Relaxed structures: V

Films of V with (001) faces were cut to different thicknesses. Each has the bulk's composition, and bare surfaces. The in-plane lattice was held at the bulk's, and all atoms relaxed.

The (001) surface of V (Im-3m), 5.9 Å film, spin-polarized, relaxed in PBEsol (Quantum ESPRESSO):
4
Lattice="2.9581 0 0 0 2.9581 0 0 0 17.4392" pbc="T T F"
V 1.479 1.479 6.631
V 0 0 7.978
V 1.479 1.479 9.462
V 0 0 10.809

The (001) surface of V (Im-3m), 7.4 Å film, relaxed in PBEsol (Quantum ESPRESSO):
5
Lattice="2.9581 0 0 0 2.9581 0 0 0 18.919" pbc="T T F"
V 1.479 1.479 6.68
V 0 0 7.956
V 1.479 1.479 9.459
V 0 0 10.963
V 1.479 1.479 12.239

The (001) surface of V (Im-3m), 8.9 Å film, relaxed in PBEsol (Quantum ESPRESSO):
6
Lattice="2.9581 0 0 0 2.9581 0 0 0 20.3987" pbc="T T F"
V 1.479 1.479 6.667
V 0 0 7.971
V 1.479 1.479 9.434
V 0 0 10.965
V 1.479 1.479 12.428
V 0 0 13.732

The (001) surface of V (Im-3m), 10.4 Å film, relaxed in PBEsol (Quantum ESPRESSO):
7
Lattice="2.9581 0 0 0 2.9581 0 0 0 21.8784" pbc="T T F"
V 1.479 1.479 6.652
V 0 0 7.957
V 1.479 1.479 9.442
V 0 0 10.939
V 1.479 1.479 12.436
V 0 0 13.922
V 1.479 1.479 15.227
